Computed properties of Zn2MgWO6 (I4/m)

This crystal was built from Sr2MgWO6 (I4/m) by replacing Sr by Zn.

How was it computed?
We optimised the atoms and lattice with plane-wave PBE in VASP, keeping the symmetry. We then ran the hybrid PBEsol0 (our DFT code) on the result. For comparison we relaxed it with LDA+U (our DFT code; an effective U of 7.5 eV on Zn d (orthogonalised atomic orbitals)).

Computing times, on virtual CPUs of a shared Intel Xeon (Granite Rapids) server
Method | k-points | One run
PBE (VASP) | 6×6×6 | not given
LDA+U (our DFT code) | 6×6×6 | 21 s on 1 CPU
r2SCAN (our DFT code) | 6×6×6 | 27 s on 1 CPU
PBEsol0 (our DFT code) | 4×4×4 | 2.9 min on 1 CPU
One run is the wall time to compute the 10-atom cell from scratch, at fixed geometry with those k-points, plus any analysis of its bands, orbitals and charges, which differs between methods.

A machine-learned potential finds that this structure, once disturbed, distorts and gains at least 228 meV per atom. Spin-orbit coupling is left out of the properties listed below, though the crystal holds W.

What does the calculation predict?
Property | PBE | PBEsol0 | LDA+U
Band gap (eV) | 1.57 | 3.70 | 1.69
Formation energy (eV/atom) | −1.739 | n/a | n/a
Volume per atom (Å³) | 11.26 | n/a | 10.44
Harmonic-mean electron mass (m_e) | 0.312 | n/a | 0.312
Long-wavelength refractive index | 2.44 | n/a | n/a

In PBE the gap is indirect; the valence edge is mainly O p; the conduction edge is mainly Zn s and O s.

What is known of its stability?
At 0 K, PBE finds it unstable, with imaginary vibration at the zone centre (down to 256i cm⁻¹).

Where are the atoms?
The crystal is tetragonal (I4/m). Its primitive cell in POSCAR format:
Zn2MgWO6
1.0
2.7596 -2.7596 3.6959
-2.7596 2.7596 3.6959
-2.7596 -2.7596 -3.6959
O Mg Zn W
6 1 2 1
Direct
0.7483 0.7483 0
0.2517 0.2517 0
0.6485 0.8275 0.476
0.8275 0.3515 0.1791
0.3515 0.1725 0.524
0.1725 0.6485 0.8209
0 0 0
0.75 0.25 0.5
0.25 0.75 0.5
0.5 0.5 0